Relaxed structures: GeBiSbTe4

In GeBiSbTe4, every Te atom was replaced by S or Se. Each began in the structure of GeBiSbTe4, and the atoms and the lattice relaxed within its symmetry.

GeBiSbTe4 (I-4m2), unstable to distortion according to a learned potential, relaxed in PBEsol (VASP):
{"group": "I-4m2", "cell": {"a": 6.078, "c": 11.917}, "sites": [["Bi", "2d", 0, 0.5, 0.75], ["Ge", "2a", 0, 0, 0], ["Sb", "2b", 0, 0, 0.5], ["Te", "4e", 0, 0, 0.2454], ["Te", "4f", 0, 0.5, 0.0112]]}

GeBiSbS4 (I-4m2), unstable to distortion according to a learned potential, relaxed in PBEsol (VASP):
{"group": "I-4m2", "cell": {"a": 5.483, "c": 10.754}, "sites": [["Bi", "2d", 0, 0.5, 0.75], ["Ge", "2a", 0, 0, 0], ["S", "4e", 0, 0, 0.2477], ["S", "4f", 0, 0.5, 0.008], ["Sb", "2b", 0, 0, 0.5]]}

GeBiSbSe4 (I-4m2), unstable to distortion according to a learned potential, relaxed in PBEsol (VASP):
{"group": "I-4m2", "cell": {"a": 5.713, "c": 11.175}, "sites": [["Bi", "2d", 0, 0.5, 0.75], ["Ge", "2a", 0, 0, 0], ["Sb", "2b", 0, 0, 0.5], ["Se", "4e", 0, 0, 0.2466], ["Se", "4f", 0, 0.5, 0.0103]]}
